Relaxed structures: Pt2Ga3

Films of Pt2Ga3 with (0001) faces were cut to different thicknesses. Each has the bulk's composition, and bare surfaces. The in-plane lattice was held at the bulk's, and all atoms relaxed.

The (0001) surface of Pt2Ga3 (P-3m1), 5.2 Å film, relaxed in PBEsol (GPAW):
5
Lattice="4.2541 0 0 -2.1271 3.6842 0 0 0 16.7216" pbc="T T F"
Ga 0 2.456 6.644
Pt 2.127 1.228 7.36
Ga 0 0 8.361
Pt 0 2.456 9.362
Ga 2.127 1.228 10.078

The (0001) surface of Pt2Ga3 (P-3m1), 15.6 Å film, relaxed in PBEsol (GPAW):
15
Lattice="4.2541 0 0 -2.1271 3.6842 0 0 0 27.1527" pbc="T T F"
Ga 0 2.456 6.546
Pt 2.127 1.228 7.404
Ga 0 0 8.263
Pt 0 2.456 9.237
Ga 2.127 1.228 10.168
Ga 0 2.456 11.73
Pt 2.127 1.228 12.719
Ga 0 0 13.576
Pt 0 2.456 14.434
Ga 2.127 1.228 15.422
Ga 0 2.456 16.984
Pt 2.127 1.228 17.916
Ga 0 0 18.889
Pt 0 2.456 19.748
Ga 2.127 1.228 20.607
